Relaxed structures from a DFT study of interstitial W in HfO2 (P21/c)

They can include metastable forms and reference structures, such as a clean host or a free molecule. Learned potentials proposed many of the starting structures, and made any amorphous part.

A periodic cell (Hf24O48W, charge +1, atomic moments summing to 0.9 μB), relaxed in r2SCAN:
73
Lattice="5.9776 -5.1817 -5.2301 5.9776 5.1817 -5.2301 3.3847 0 10.4407" pbc="T T T"
O 8.506 0.849 -7.034
Hf 10.225 -0.225 -6.768
Hf 7.346 -2.803 -6.29
Hf 7.32 2.369 -6.337
O 9.073 -1.735 -6.029
O 10.839 1.255 -5.368
O 6.183 3.911 -5.16
O 6.264 -1.255 -5.108
O 11.398 -1.26 -5.141
O 8.071 -3.457 -4.402
O 8.036 1.721 -4.442
Hf 9.755 2.811 -4.169
Hf 9.833 -2.409 -4.136
Hf 11.961 0.286 -3.764
Hf 6.913 0.194 -3.715
O 8.68 -0.859 -3.42
O 10.419 1.354 -2.751
O 5.303 -3.848 -2.744
O 5.336 1.325 -2.746
O 5.827 -1.334 -2.513
O 11.053 -1.301 -2.489
O 5.81 3.817 -2.528
O 12.768 0.869 -1.852
O 7.557 -4.366 -1.777
O 7.636 0.848 -1.819
O 2.531 0.867 -1.782
Hf 14.492 -0.177 -1.572
Hf 4.241 -0.227 -1.535
Hf 9.335 -0.196 -1.544
Hf 6.451 -2.792 -1.109
Hf 6.463 2.373 -1.137
O 3.041 -1.725 -0.828
O 8.198 -1.747 -0.825
O 8.208 3.391 -0.845
O 10.077 1.258 -0.173
O 4.919 1.268 -0.106
O 5.334 -1.246 0.079
O 10.413 -1.245 0.158
O 7.107 -3.346 0.827
O 7.369 1.585 0.753
O 12.318 1.742 0.783
Hf 9.133 2.809 0.954
Hf 8.834 -2.355 1.147
Hf 0.899 0.217 1.518
Hf 11.18 0.216 1.516
Hf 5.933 0.19 1.553
O 7.803 4.473 1.624
O 2.6 -0.879 1.791
O 12.877 -0.882 1.765
O 7.696 -0.845 1.843
W 6.967 2.673 2.407
O 9.561 -3.829 2.546
O 9.621 1.316 2.458
O 4.278 1.311 2.601
O 4.926 -1.338 2.683
O 10.052 -1.332 2.736
O 10.104 3.867 2.677
O 6.714 0.896 3.433
Hf 3.329 -0.22 3.692
Hf 8.524 -0.234 3.692
Hf 5.644 -2.795 4.082
O 7.352 -1.721 4.396
Hf 5.341 2.36 4.351
O 7.187 3.458 4.368
O 9.144 -3.934 5.106
O 9.105 1.257 5.075
O 3.875 1.196 5.231
O 4.624 -1.209 5.261
O 6.294 1.728 6.068
Hf 8.06 -2.373 6.304
Hf 8.061 2.776 6.291
Hf 5.151 0.201 6.792
O 6.897 -0.859 7.021

A periodic cell (Hf24O48W, charge +3, atomic moments summing to 0.9 μB), relaxed in r2SCAN:
73
Lattice="5.9776 -5.1817 -5.2301 5.9776 5.1817 -5.2301 3.3847 0 10.4407" pbc="T T T"
O 8.455 0.862 -6.974
Hf 10.124 -0.16 -6.747
Hf 7.287 -2.793 -6.333
Hf 7.257 2.426 -6.349
O 9.024 -1.737 -6.046
O 10.888 1.273 -5.34
O 6.239 3.953 -5.164
O 6.182 -1.264 -5.143
O 11.273 -1.235 -5.128
O 7.972 -3.393 -4.396
O 8.038 1.749 -4.396
Hf 9.67 -2.333 -4.104
Hf 6.828 -4.919 -3.751
Hf 6.748 0.095 -3.717
Hf 12.035 0.199 -3.72
O 8.535 -0.805 -3.416
O 5.307 -3.885 -2.717
O 5.231 1.307 -2.685
O 10.073 1.517 -2.644
W 8.091 2.61 -2.619
O 6.116 3.7 -2.595
O 5.775 -1.364 -2.55
O 10.877 -1.26 -2.52
O 12.596 0.873 -1.851
O 7.648 -4.34 -1.821
O 2.453 0.85 -1.792
O 7.556 0.849 -1.73
Hf 4.184 -0.2 -1.568
Hf 14.422 -0.168 -1.557
Hf 9.356 -0.226 -1.486
Hf 6.514 -2.812 -1.133
Hf 6.184 2.354 -0.898
O 3.067 -1.754 -0.848
O 8.211 -1.752 -0.842
O 8.147 3.469 -0.841
O 9.946 1.266 -0.074
O 5.477 -1.182 0.018
O 4.729 1.22 -0.025
O 10.498 -1.231 0.116
O 7.159 -3.407 0.809
O 12.255 1.734 0.807
O 7.139 1.792 0.84
Hf 4.022 -2.317 0.89
Hf 8.897 -2.352 1.096
Hf 8.926 2.795 1.111
Hf 11.124 0.205 1.53
Hf 6.022 0.237 1.561
O 2.65 -0.812 1.723
O 7.727 4.357 1.737
O 7.753 -0.813 1.784
O 12.952 -0.835 1.825
O 9.518 -3.828 2.489
O 4.431 1.401 2.543
O 9.566 1.355 2.508
O 4.975 -1.27 2.678
O 10.051 -1.317 2.715
O 10.002 3.864 2.695
O 6.746 0.891 3.439
Hf 8.449 -0.21 3.687
Hf 3.458 -0.058 3.71
Hf 5.598 2.433 4.147
Hf 5.541 -2.751 4.16
O 7.275 -1.73 4.396
O 7.313 3.485 4.397
O 9.071 -3.914 5.088
O 4.025 1.301 5.135
O 9.132 1.266 5.121
O 4.459 -1.228 5.312
O 6.316 1.767 6.037
Hf 7.993 -2.396 6.287
Hf 8.05 2.788 6.273
Hf 5.142 0.247 6.746
O 6.845 -0.854 6.994

A periodic cell (Hf24O48W, charge +5, atomic moments summing to 1 μB), relaxed in r2SCAN:
73
Lattice="5.9776 -5.1817 -5.2301 5.9776 5.1817 -5.2301 3.3847 0 10.4407" pbc="T T T"
O 8.5 0.926 -7.01
Hf 10.186 -0.213 -6.747
Hf 7.292 -2.742 -6.256
Hf 7.328 2.459 -6.285
O 9.003 -1.724 -6.024
O 10.855 1.254 -5.317
O 11.288 -1.287 -5.141
O 6.191 -1.222 -5.116
O 6.246 3.951 -5.094
O 8.012 -3.475 -4.402
O 8.039 1.756 -4.41
Hf 9.751 2.772 -4.176
Hf 4.707 -2.414 -4.095
Hf 9.714 -2.428 -4.148
Hf 11.804 0.047 -3.715
Hf 6.856 0.247 -3.686
O 8.544 -0.893 -3.423
O 5.321 -3.83 -2.701
O 10.298 1.275 -2.667
O 5.254 1.354 -2.714
O 10.87 -1.399 -2.55
O 5.744 -1.319 -2.502
O 5.81 3.86 -2.489
O 2.342 0.88 -1.862
O 7.543 0.832 -1.777
O 12.628 0.931 -1.751
O 7.559 -4.307 -1.701
Hf 9.247 -0.23 -1.584
Hf 4.193 -0.156 -1.529
Hf 14.468 -0.221 -1.47
Hf 6.359 -2.735 -1.11
Hf 6.411 2.382 -1.099
Hf 11.144 2.293 -0.857
O 8.183 -1.78 -0.768
O 3.054 -1.677 -0.803
O 8.154 3.431 -0.783
O 4.82 1.261 -0.11
O 10.65 -1.151 -0.007
O 9.775 1.194 0.013
O 5.358 -1.225 0.077
O 12.247 1.811 0.775
O 7.031 -3.366 0.935
Hf 9.29 -2.259 0.863
O 7.094 1.776 0.871
Hf 8.76 2.872 1.161
Hf 5.961 0.249 1.474
Hf 0.892 0.189 1.555
Hf 11.181 0.264 1.593
O 7.801 -0.903 1.757
O 12.884 -0.8 1.785
O 7.649 4.428 1.823
O 2.749 -0.85 1.891
O 4.463 1.239 2.532
O 9.088 -3.528 2.616
W 7.227 -2.577 2.618
O 5.371 -1.626 2.621
O 9.557 1.43 2.556
O 10.13 -1.242 2.674
O 9.99 3.974 2.704
O 6.802 0.784 3.415
Hf 3.225 -0.137 3.748
Hf 8.628 -0.016 3.723
Hf 5.692 2.339 4.076
O 7.426 -1.789 4.301
O 7.356 3.436 4.368
O 4.036 1.279 5.148
O 9.138 1.317 5.149
O 9.091 -3.928 5.161
O 4.437 -1.246 5.316
O 6.291 1.786 6.023
Hf 8.039 2.83 6.336
Hf 5.245 0.169 6.721
O 6.891 -0.841 6.934

A periodic cell (Hf24O48W, charge +3, atomic moments summing to 0.9 μB), relaxed in r2SCAN:
73
Lattice="5.9776 -5.1817 -5.2301 5.9776 5.1817 -5.2301 3.3847 0 10.4407" pbc="T T T"
O 8.425 0.879 -7.088
Hf 10.095 -0.221 -6.792
Hf 7.262 -2.817 -6.343
Hf 7.275 2.384 -6.344
O 8.985 -1.733 -6.056
O 10.818 1.167 -5.375
O 6.183 -1.264 -5.073
O 11.297 -1.334 -5.135
O 6.209 3.91 -5.14
O 8.044 -3.486 -4.479
O 8.026 1.702 -4.461
Hf 9.707 2.776 -4.15
Hf 9.685 -2.336 -4.143
Hf 6.835 0.249 -3.756
Hf 12.008 0.163 -3.742
O 8.581 -0.845 -3.436
O 5.287 -3.715 -2.779
O 10.438 1.321 -2.783
O 5.324 1.404 -2.763
O 10.938 -1.341 -2.538
O 5.726 3.941 -2.541
O 6.034 -1.059 -2.137
O 7.56 -4.36 -1.856
O 12.723 0.845 -1.869
O 7.713 1.018 -1.864
O 2.475 0.875 -1.841
Hf 14.432 -0.251 -1.574
Hf 4.106 -0.22 -1.563
Hf 9.473 -0.192 -1.626
Hf 6.372 2.524 -1.154
Hf 6.372 -2.968 -1.109
O 8.168 -1.778 -0.879
O 3.05 -1.743 -0.811
O 8.095 3.5 -0.782
W 6.952 -0.187 -0.398
O 5.035 1.076 -0.151
O 9.991 1.25 -0.171
O 10.439 -1.277 0.083
O 5.401 -1.412 0.214
O 7.208 -3.543 0.739
O 7.235 1.566 0.681
O 12.258 1.698 0.724
Hf 8.914 2.786 1.05
Hf 8.902 -2.45 1.073
O 7.63 -0.824 1.529
Hf 0.88 0.208 1.475
Hf 11.069 0.203 1.48
O 2.585 -0.886 1.794
O 12.775 -0.869 1.768
Hf 5.786 0.208 1.794
O 7.704 4.222 1.796
O 9.549 -3.878 2.463
O 9.496 1.315 2.459
O 4.304 1.411 2.553
O 9.93 -1.341 2.694
O 10.053 3.831 2.69
O 4.824 -1.342 2.779
O 6.723 0.879 3.456
Hf 3.276 -0.219 3.738
Hf 8.47 -0.169 3.686
Hf 5.562 -2.835 4.079
Hf 5.546 2.411 4.179
O 7.289 -1.742 4.274
O 7.269 3.46 4.407
O 9.099 -3.942 5.053
O 3.977 1.242 5.128
O 9.099 1.244 5.065
O 4.481 -1.278 5.334
O 6.295 1.719 6.028
Hf 7.956 -2.449 6.155
Hf 7.999 2.83 6.282
Hf 5.135 0.193 6.711
O 6.966 -0.878 6.996

A periodic cell (Hf24O48W, charge +6), relaxed in HSE06:
73
Lattice="5.9776 -5.1817 -5.2301 5.9776 5.1817 -5.2301 3.3847 0 10.4407" pbc="T T T"
Hf 10.503 -0.227 -7.256
O 8.53 0.746 -6.701
O 8.982 -1.45 -5.92
O 10.661 1.303 -5.56
O 6.228 -1.238 -5.097
O 6.246 3.912 -5.146
O 11.044 -1.012 -5.035
W 9.224 0.175 -4.954
O 8.11 -3.418 -4.472
O 8.084 1.552 -4.422
Hf 9.886 -2.618 -4.074
Hf 6.567 0.158 -3.586
Hf 12.14 0.174 -3.642
O 8.547 -0.869 -3.546
O 10.188 1.014 -3.202
O 5.425 -3.861 -2.847
O 5.209 1.324 -2.683
O 5.923 3.728 -2.591
O 5.74 -1.356 -2.474
O 10.833 -1.449 -2.496
O 7.624 -4.34 -1.852
O 7.619 0.814 -1.881
O 12.605 0.847 -1.785
O 2.489 0.942 -1.792
Hf 9.386 -0.251 -1.509
Hf 4.13 -0.202 -1.491
Hf 14.444 -0.211 -1.502
Hf 6.531 -2.794 -1.125
Hf 6.55 2.269 -1.108
O 8.179 -1.731 -0.871
O 8.127 3.47 -0.757
O 2.979 -1.694 -0.718
O 10.016 1.237 -0.194
O 4.905 1.313 -0.109
O 10.453 -1.277 0.098
O 5.369 -1.235 0.115
O 7.11 -3.46 0.753
O 7.222 1.679 0.778
O 12.292 1.708 0.943
Hf 8.916 -2.427 1.071
Hf 3.895 -2.226 1.116
Hf 8.932 2.786 1.092
Hf 1.047 0.223 1.415
Hf 11.054 0.141 1.451
Hf 6.126 0.168 1.549
O 12.829 -0.901 1.717
O 2.659 -0.891 1.833
O 7.782 -0.923 1.828
O 7.75 4.254 1.847
O 9.51 -3.848 2.498
O 4.497 1.183 2.524
O 9.663 1.32 2.499
O 10.092 -1.334 2.703
O 10.028 3.865 2.724
O 4.941 -1.492 2.764
O 6.819 0.851 3.403
Hf 8.515 -0.217 3.692
Hf 3.362 -0.247 3.751
Hf 10.627 -2.794 4.1
Hf 5.594 2.314 4.135
Hf 10.634 2.471 4.09
Hf 5.659 -2.738 4.28
O 7.296 3.437 4.394
O 7.338 -1.718 4.467
O 9.152 -3.912 5.076
O 3.992 1.236 5.118
O 9.147 1.268 5.135
O 4.497 -1.274 5.367
O 6.312 1.692 6.008
Hf 8.023 2.716 6.199
Hf 8.02 -2.363 6.314
Hf 5.129 0.221 6.759
O 6.858 -0.861 7.073

A periodic cell (Hf24O48W, charge +5, net moment 1 μB), relaxed in HSE06:
73
Lattice="5.9776 -5.1817 -5.2301 5.9776 5.1817 -5.2301 3.3847 0 10.4407" pbc="T T T"
Hf 10.452 -0.247 -7.159
O 8.548 0.763 -6.735
Hf 7.263 2.45 -6.353
Hf 7.265 -2.793 -6.32
O 8.972 -1.508 -5.911
O 10.726 1.338 -5.502
O 6.243 3.91 -5.158
O 6.222 -1.244 -5.09
O 11.111 -1.051 -5.086
W 9.259 0.188 -4.934
O 8.106 -3.471 -4.464
O 8.063 1.585 -4.448
Hf 9.857 -2.593 -4.092
Hf 12.127 0.176 -3.67
Hf 6.589 0.162 -3.59
O 8.536 -0.913 -3.53
O 10.174 1.018 -3.185
O 5.399 -3.875 -2.821
O 5.213 1.325 -2.691
O 5.911 3.733 -2.598
O 5.746 -1.357 -2.473
O 10.839 -1.441 -2.506
O 7.608 0.825 -1.868
O 7.623 -4.338 -1.839
O 12.607 0.847 -1.801
O 2.496 0.94 -1.803
Hf 9.37 -0.255 -1.518
Hf 4.14 -0.199 -1.494
Hf 14.447 -0.209 -1.516
Hf 6.515 -2.805 -1.117
Hf 6.53 2.296 -1.106
O 8.174 -1.729 -0.855
O 8.138 3.466 -0.765
O 2.988 -1.686 -0.731
O 10.014 1.236 -0.196
O 4.902 1.31 -0.113
O 10.461 -1.272 0.099
O 5.37 -1.22 0.118
O 7.138 -3.461 0.763
O 7.216 1.693 0.783
O 12.286 1.715 0.928
Hf 8.921 -2.419 1.074
Hf 3.882 -2.224 1.107
Hf 8.935 2.786 1.085
Hf 1.002 0.205 1.437
Hf 11.076 0.14 1.468
Hf 6.119 0.181 1.543
O 12.839 -0.901 1.719
O 2.645 -0.889 1.835
O 7.779 -0.915 1.827
O 7.751 4.264 1.832
O 9.519 -3.848 2.497
O 4.491 1.195 2.516
O 9.657 1.318 2.495
O 10.089 -1.335 2.712
O 10.031 3.861 2.715
O 4.937 -1.488 2.758
O 6.811 0.848 3.407
Hf 3.36 -0.241 3.741
Hf 8.511 -0.222 3.695
Hf 5.594 2.322 4.129
Hf 5.655 -2.747 4.268
O 7.298 3.441 4.384
O 7.336 -1.724 4.466
O 9.141 -3.915 5.082
O 3.997 1.241 5.114
O 9.138 1.262 5.127
O 4.501 -1.269 5.359
O 6.316 1.697 6.004
Hf 8.027 2.734 6.205
Hf 8.026 -2.376 6.323
Hf 5.136 0.224 6.758
O 6.861 -0.864 7.066

A periodic cell (Hf24O48W, charge +4), relaxed in HSE06:
73
Lattice="5.9776 -5.1817 -5.2301 5.9776 5.1817 -5.2301 3.3847 0 10.4407" pbc="T T T"
O 8.437 0.865 -6.938
Hf 10.106 -0.143 -6.731
Hf 7.284 -2.795 -6.333
O 9.03 -1.748 -6.04
O 10.874 1.282 -5.314
O 11.286 -1.243 -5.156
O 6.227 3.958 -5.172
O 6.174 -1.283 -5.145
O 7.965 -3.387 -4.377
O 7.893 1.813 -4.286
Hf 9.653 -2.315 -4.099
Hf 6.708 0.051 -3.709
Hf 12.047 0.186 -3.733
O 8.529 -0.768 -3.426
O 5.32 -3.915 -2.706
O 5.205 1.286 -2.68
O 10.024 1.57 -2.626
W 8.089 2.61 -2.618
O 6.181 3.638 -2.618
O 5.758 -1.389 -2.546
O 10.863 -1.232 -2.531
O 12.587 0.876 -1.87
O 7.654 -4.378 -1.81
O 2.437 0.831 -1.782
O 7.535 0.875 -1.735
Hf 4.147 -0.232 -1.57
Hf 14.422 -0.154 -1.565
Hf 9.346 -0.211 -1.481
Hf 6.53 -2.83 -1.138
O 8.303 3.4 -0.952
O 8.218 -1.757 -0.86
Hf 6.09 2.303 -0.928
O 3.071 -1.787 -0.786
O 9.956 1.262 -0.065
O 5.513 -1.163 0.008
O 4.691 1.201 -0.015
O 10.495 -1.225 0.112
O 7.151 -3.395 0.805
O 12.258 1.717 0.804
O 7.134 1.825 0.777
Hf 4.112 -2.267 0.923
Hf 8.899 -2.349 1.095
Hf 8.945 2.781 1.112
Hf 0.86 0.249 1.473
Hf 11.123 0.193 1.537
Hf 6.059 0.269 1.563
O 2.67 -0.837 1.727
O 7.741 4.355 1.701
O 7.769 -0.793 1.775
O 12.964 -0.839 1.846
O 9.518 -3.826 2.487
O 4.448 1.425 2.538
O 9.57 1.357 2.507
O 10.051 -1.318 2.716
O 5 -1.249 2.674
O 9.997 3.863 2.695
O 6.762 0.92 3.422
Hf 8.451 -0.21 3.69
Hf 3.498 -0.014 3.701
Hf 10.622 2.442 4.093
Hf 5.601 2.46 4.146
Hf 5.548 -2.748 4.168
O 7.271 -1.725 4.406
O 7.311 3.501 4.399
O 9.074 -3.918 5.09
O 4.032 1.321 5.137
O 9.132 1.251 5.117
O 4.462 -1.214 5.318
O 6.32 1.762 6.027
Hf 7.989 -2.423 6.287
Hf 8.042 2.785 6.263
Hf 5.14 0.247 6.744
O 6.829 -0.882 7.011

A periodic cell (Hf24O48W, charge +3, net moment 1 μB), relaxed in HSE06:
73
Lattice="5.9776 -5.1817 -5.2301 5.9776 5.1817 -5.2301 3.3847 0 10.4407" pbc="T T T"
O 8.501 0.961 -7.039
Hf 10.173 -0.163 -6.729
Hf 7.307 -2.736 -6.314
Hf 7.293 2.401 -6.292
O 8.998 -1.642 -5.979
O 10.888 1.333 -5.334
O 6.25 -1.243 -5.144
O 11.364 -1.171 -5.102
O 6.212 3.935 -5.075
O 8.11 1.687 -4.462
O 8.043 -3.418 -4.363
Hf 9.832 -2.217 -4.134
Hf 9.831 2.664 -4.09
Hf 6.953 0.219 -3.754
Hf 12.084 0.219 -3.681
Hf 6.728 -4.987 -3.615
O 8.645 -0.822 -3.387
O 5.403 1.341 -2.79
O 5.265 -3.838 -2.698
O 10.478 1.246 -2.7
O 5.924 -1.412 -2.573
O 10.916 -1.461 -2.467
O 5.763 3.86 -2.462
O 7.624 -4.334 -1.808
Hf 4.441 -0.211 -1.804
O 7.638 0.883 -1.809
O 12.79 0.87 -1.802
Hf 9.346 -0.207 -1.487
Hf 14.497 -0.201 -1.513
O 2.602 0.815 -1.53
Hf 6.52 -2.844 -1.099
Hf 6.495 2.405 -1.094
O 8.16 -1.696 -0.761
O 8.18 3.478 -0.785
O 2.991 -1.553 -0.688
O 4.821 1.404 -0.225
O 9.996 1.271 -0.1
O 10.489 -1.241 0.142
O 5.186 -1.075 0.131
W 3.285 0.186 0.388
O 7.218 -3.448 0.812
O 7.174 1.743 0.796
O 12.32 1.722 0.789
Hf 8.944 -2.369 1.102
Hf 8.928 2.797 1.1
Hf 6.119 0.216 1.545
Hf 11.134 0.249 1.543
O 2.513 -1.008 1.841
O 7.752 -0.877 1.83
O 12.844 -0.846 1.838
O 7.779 4.304 1.845
O 4.189 1.057 2.117
O 9.661 -3.841 2.51
O 9.538 1.351 2.512
O 4.902 -1.4 2.744
O 10.04 -1.306 2.734
O 10.089 3.867 2.735
O 6.642 0.875 3.429
Hf 3.391 -0.247 3.739
Hf 8.476 -0.191 3.717
Hf 5.612 -2.827 4.146
Hf 5.654 2.448 4.269
O 7.317 -1.718 4.4
O 7.33 3.482 4.474
O 9.154 -3.906 5.119
O 4.045 1.262 5.064
O 9.132 1.28 5.097
O 4.51 -1.244 5.36
Hf 8.066 -2.412 6.247
O 6.321 1.741 6.153
Hf 8.049 2.833 6.347
Hf 5.142 0.168 6.744
O 6.89 -0.879 6.973

A periodic cell (Hf24O48W, charge +2), relaxed in HSE06:
73
Lattice="5.9776 -5.1817 -5.2301 5.9776 5.1817 -5.2301 3.3847 0 10.4407" pbc="T T T"
O 8.449 0.845 -7.076
Hf 10.13 -0.253 -6.778
Hf 7.286 -2.845 -6.337
Hf 7.296 2.357 -6.341
O 9.008 -1.765 -6.044
O 10.83 1.133 -5.353
O 11.312 -1.353 -5.123
O 6.205 -1.29 -5.086
O 6.221 3.879 -5.132
O 8.055 -3.507 -4.459
O 8.038 1.679 -4.471
Hf 9.707 -2.36 -4.12
Hf 9.732 2.747 -4.139
Hf 6.859 0.221 -3.761
Hf 12.004 0.138 -3.719
O 8.604 -0.855 -3.445
O 5.302 -3.777 -2.761
O 10.46 1.308 -2.762
O 5.334 1.35 -2.745
O 10.946 -1.369 -2.525
O 5.744 3.887 -2.533
O 6.034 -1.154 -2.202
O 12.749 0.834 -1.859
O 7.737 1.007 -1.901
O 7.567 -4.419 -1.842
O 2.506 0.843 -1.821
Hf 9.431 -0.211 -1.573
Hf 4.163 -0.259 -1.533
Hf 6.408 -2.992 -1.091
Hf 6.405 2.475 -1.12
O 8.202 -1.848 -0.941
O 3.057 -1.774 -0.81
O 8.126 3.468 -0.772
W 6.91 -0.224 -0.485
O 5.055 1.069 -0.113
O 10.037 1.24 -0.149
O 10.456 -1.299 0.108
O 5.379 -1.439 0.212
O 7.22 -3.572 0.75
O 7.272 1.54 0.688
O 12.303 1.67 0.74
Hf 8.898 -2.448 1.063
Hf 8.921 2.752 1.059
O 7.608 -0.874 1.539
Hf 0.899 0.172 1.489
Hf 11.096 0.18 1.489
O 2.605 -0.915 1.802
O 12.794 -0.908 1.785
Hf 5.823 0.192 1.77
O 7.715 4.199 1.812
O 9.57 -3.89 2.469
O 9.527 1.289 2.47
O 4.317 1.378 2.572
O 9.945 -1.364 2.696
O 10.061 3.811 2.701
O 4.847 -1.358 2.789
O 6.749 0.875 3.447
Hf 3.305 -0.242 3.748
Hf 8.479 -0.201 3.681
Hf 8.468 4.91 3.666
Hf 5.582 -2.852 4.094
Hf 5.549 2.391 4.18
O 7.308 -1.755 4.31
O 7.279 3.443 4.426
O 9.122 -3.967 5.067
O 3.998 1.218 5.139
O 9.112 1.214 5.07
O 4.504 -1.299 5.347
O 6.316 1.686 6.031
Hf 7.993 -2.463 6.195
Hf 8.018 2.792 6.295
Hf 5.156 0.169 6.73
O 6.972 -0.908 7.016

A periodic cell (Hf24O48W, charge +1, net moment 1 μB), relaxed in HSE06:
73
Lattice="5.9776 -5.1817 -5.2301 5.9776 5.1817 -5.2301 3.3847 0 10.4407" pbc="T T T"
O 8.544 0.959 -7.127
Hf 10.281 -0.181 -6.948
Hf 7.312 -2.788 -6.308
Hf 7.322 2.37 -6.339
O 8.921 -1.496 -5.881
O 10.857 1.363 -5.466
O 6.179 -1.285 -5.095
O 11.221 -1.172 -5.104
O 6.247 3.907 -5.127
O 8.108 -3.575 -4.524
W 9.512 0.1 -4.489
O 8.087 1.686 -4.355
Hf 9.788 -2.535 -4.115
Hf 6.808 0.145 -3.656
Hf 12.107 0.21 -3.674
O 8.39 -1.176 -3.245
O 10.373 1.3 -2.871
O 5.368 -3.857 -2.814
O 5.294 1.319 -2.725
O 10.891 -1.366 -2.467
O 5.735 -1.345 -2.476
O 5.845 3.805 -2.547
O 2.554 0.969 -1.863
O 7.654 -4.273 -1.848
O 7.624 0.853 -1.812
O 12.738 0.862 -1.81
Hf 9.331 -0.279 -1.489
Hf 4.205 -0.197 -1.528
Hf 14.488 -0.231 -1.522
Hf 6.481 -2.794 -1.107
Hf 6.473 2.353 -1.109
O 3.008 -1.655 -0.754
O 8.142 3.484 -0.786
O 8.143 -1.69 -0.716
O 9.994 1.242 -0.155
O 4.893 1.282 -0.125
O 10.476 -1.277 0.121
O 5.378 -1.198 0.111
O 7.21 -3.469 0.782
O 7.198 1.723 0.785
O 12.304 1.69 0.755
Hf 8.927 -2.389 1.109
Hf 3.839 -2.249 1.081
Hf 8.932 2.788 1.074
Hf 0.929 0.198 1.487
Hf 6.075 0.212 1.534
Hf 11.117 0.208 1.499
O 2.627 -0.867 1.849
O 7.745 -0.894 1.836
O 12.812 -0.945 1.767
O 7.772 4.265 1.832
O 9.565 -3.863 2.496
O 4.491 1.274 2.533
O 9.565 1.32 2.478
O 4.943 -1.351 2.73
O 10.056 -1.328 2.73
O 10.073 3.835 2.724
O 6.802 0.882 3.402
Hf 3.366 -0.215 3.723
Hf 8.487 -0.223 3.705
Hf 5.597 -2.807 4.132
Hf 5.605 2.358 4.141
O 7.277 -1.715 4.419
O 7.318 3.455 4.412
O 9.144 -3.924 5.072
O 9.171 1.245 5.095
O 4.019 1.254 5.121
O 4.502 -1.272 5.333
O 6.361 1.673 5.987
Hf 8.014 -2.384 6.296
Hf 8.064 2.768 6.272
Hf 5.154 0.22 6.741
O 6.84 -0.898 7.048

A periodic cell (Hf24O48W), relaxed in HSE06:
73
Lattice="5.9776 -5.1817 -5.2301 5.9776 5.1817 -5.2301 3.3847 0 10.4407" pbc="T T T"
O 8.53 0.985 -7.18
Hf 10.247 -0.155 -6.936
Hf 7.319 -2.786 -6.3
Hf 7.326 2.367 -6.335
O 8.915 -1.49 -5.886
O 10.84 1.378 -5.472
O 6.173 -1.288 -5.102
O 11.223 -1.175 -5.125
O 6.256 3.916 -5.122
O 8.119 -3.568 -4.52
W 9.498 0.114 -4.474
O 8.072 1.723 -4.358
Hf 9.812 -2.497 -4.09
Hf 6.831 0.141 -3.655
Hf 12.053 0.172 -3.641
O 8.352 -1.222 -3.253
O 5.367 -3.849 -2.817
O 10.39 1.375 -2.843
O 5.294 1.326 -2.716
O 5.724 -1.345 -2.473
O 5.833 3.82 -2.542
O 11.016 -1.437 -2.416
O 2.549 0.961 -1.853
O 7.65 -4.278 -1.841
O 7.625 0.846 -1.81
O 12.735 0.847 -1.789
Hf 9.369 -0.289 -1.604
Hf 4.213 -0.192 -1.526
Hf 14.483 -0.236 -1.524
Hf 6.486 -2.792 -1.098
Hf 6.467 2.355 -1.114
O 3.01 -1.649 -0.761
O 8.147 3.474 -0.797
O 8.157 -1.699 -0.734
O 9.993 1.231 -0.169
O 4.89 1.287 -0.12
O 10.481 -1.293 0.111
O 5.381 -1.189 0.111
O 12.302 1.693 0.741
O 7.187 -3.479 0.795
O 7.188 1.732 0.786
Hf 8.909 -2.386 1.092
Hf 3.838 -2.245 1.08
Hf 8.927 2.782 1.069
Hf 0.931 0.211 1.489
Hf 6.067 0.218 1.536
Hf 11.101 0.205 1.466
O 2.627 -0.858 1.849
O 7.74 -0.893 1.83
O 12.808 -0.937 1.759
O 7.777 4.259 1.831
O 9.562 -3.86 2.499
O 4.485 1.27 2.544
O 9.551 1.316 2.468
O 4.949 -1.321 2.732
O 10.056 -1.328 2.723
O 10.076 3.832 2.726
O 6.809 0.87 3.405
Hf 3.366 -0.215 3.722
Hf 8.493 -0.229 3.701
Hf 5.585 -2.811 4.12
Hf 5.619 2.329 4.174
O 7.275 -1.717 4.411
O 7.344 3.433 4.426
O 9.145 -3.924 5.073
O 4.019 1.237 5.137
O 9.172 1.241 5.091
O 4.502 -1.277 5.334
O 6.375 1.663 6.022
Hf 8.008 -2.381 6.292
Hf 8.075 2.778 6.287
Hf 5.146 0.215 6.753
O 6.835 -0.9 7.048
